Relaxed structures: Ag8SiGe3S12

In Ag8SiGe3S12, every Ag atom was replaced by Cu or Au. Each began in the structure of Ag8SiGe3S12, and the atoms and the lattice relaxed within its symmetry.

Cu8SiGe3S12 (P1), relaxed in PBEsol (VASP):
24
Lattice="6.4078 -0.006 -0.1023 -0.0064 6.3142 -0.0232 -6.2989 -0.0366 11.0931" pbc="T T T"
S 2.088 5.009 -0.019
Ge 4.388 5.295 -0.024
Cu 5.29 2.254 1.703
S 1.007 1.431 1.838
S -1.09 4.512 1.922
Cu 0.924 5.446 2.033
Cu 2.362 2.306 3.378
S 2.252 4.587 3.605
S -2.03 1.381 3.717
Cu -2.046 5.434 3.766
S 1.049 1.8 5.447
Si -1.129 2.171 5.464
Ge 1.246 4.128 5.522
S -1.059 4.389 5.505
Cu 2.13 0.846 7.19
S -2.114 1.651 7.268
S -4.219 4.922 7.457
Cu -2.216 3.953 7.553
Cu -0.824 0.838 8.926
S 1.191 1.77 9.043
S -0.908 4.851 9.13
Cu -5.198 4.023 9.299
Ge -4.288 0.99 10.991
S -1.985 1.276 10.998

Au8SiGe3S12 (P1), relaxed in PBEsol (VASP):
24
Lattice="6.0862 -0.0151 -0.0878 -0.0121 7.9122 0.0181 -5.9467 0.0314 11.5029" pbc="T T T"
Ge 2.199 1.274 -0.002
S 1.603 6.948 0.158
Au 3.242 3.849 1.621
S 4.842 5.517 1.6
Au -0.662 1.859 1.904
S 1.746 2.116 1.979
S 1.352 6.1 3.727
Au 3.754 5.797 3.767
S -1.677 1.644 4.15
Au -0.124 7.847 4.131
S 1.427 2.98 5.54
Si -0.734 2.695 5.74
Ge 0.872 5.218 5.685
S -1.371 4.814 5.869
Au 0.276 0.115 7.295
S 1.837 6.333 7.346
S -1.207 1.876 7.628
Au -3.617 2.116 7.666
S -1.621 5.817 9.47
Au 0.79 6.098 9.536
S -4.712 2.408 9.83
Au -3.114 4.077 9.811
S -1.489 0.985 11.299
Ge -2.083 6.661 11.448

Au8SiGe3S12 (P1), held on the lattice of Ag8SiGe3S12, relaxed in r2SCAN (VASP):
24
Lattice="6.6695 -0.0229 0.0212 -0.023 6.7023 -0.0023 -6.3277 0.0175 11.7784" pbc="T T T"
Ge 2.331 1.149 0.007
Ge 4.361 5.53 0.026
S 2.065 5.607 0.249
Au -0.586 2.402 1.142
S 1.655 1.959 1.95
S 5.33 4.77 1.859
Au 3.425 3.435 2.132
Au 0.062 0.098 3.847
S 1.805 5.312 3.978
S -1.805 1.486 4.128
Au 4.054 5.722 4.753
S 1.341 2.262 5.702
Si -0.854 2.213 5.866
Ge 1.132 4.505 5.92
S -1.159 4.36 6.078
Au 2.889 0.913 7.026
S -1.518 1.42 7.714
S 2.097 5.26 7.754
Au 0.204 6.623 7.956
Au -3.04 3.265 9.677
S -4.949 1.93 9.944
S -1.278 4.744 9.863
Au -5.708 4.288 10.657
S -1.702 1.092 11.561

Au8SiGe3S12 (P1), held on the lattice of Ag8SiGe3S12, relaxed in PBEsol (VASP):
24
Lattice="6.54 -0.0227 0.0329 -0.0227 6.5876 -0.0041 -6.1839 0.0143 11.6855" pbc="T T T"
Ge 2.251 1.144 0.011
Ge 4.279 5.429 0.023
S 1.983 5.481 0.306
Au 5.93 2.387 1.153
S 5.278 4.728 1.882
S 1.6 1.932 1.979
Au 3.363 3.407 2.168
Au 0.068 0.121 3.782
S 1.798 5.218 3.925
S -1.824 1.479 4.069
Au 4.021 5.671 4.741
S 1.368 2.187 5.61
Si -0.829 2.149 5.823
Ge 1.144 4.439 5.895
S -1.151 4.299 6.086
Au 2.842 0.872 6.975
S -1.457 1.373 7.698
S 2.173 5.133 7.734
Au 0.262 6.466 7.956
Au -2.999 3.18 9.542
S -1.243 4.658 9.74
S -4.922 1.868 9.835
Au -5.574 4.181 10.573
S -1.636 1.11 11.414
